Relaxed structures: Hf2ZrTiSi4

In Hf2ZrTiSi4, every Zr atom was replaced by V, Nb or Ta. Each began in the structure of Hf2ZrTiSi4, and the atoms and the lattice relaxed within its symmetry.

Hf2VTiSi4 (Pm), held on the lattice of Hf2ZrTiSi4, relaxed in PBEsol:
{"group": "Pm", "cell": {"a": 5.173, "b": 3.727, "c": 6.775, "beta": 90.59}, "sites": [["Hf", "1a", 0.6318, 0, 0.6756], ["Hf", "1a", 0.8719, 0, 0.1753], ["Si", "1a", 0.1505, 0, 0.5382], ["Si", "1a", 0.354, 0, 0.051], ["Si", "1b", 0.6327, 0.5, 0.9591], ["Si", "1b", 0.8606, 0.5, 0.4542], ["Ti", "1b", 0.1208, 0.5, 0.8255], ["V", "1b", 0.3776, 0.5, 0.3211]]}
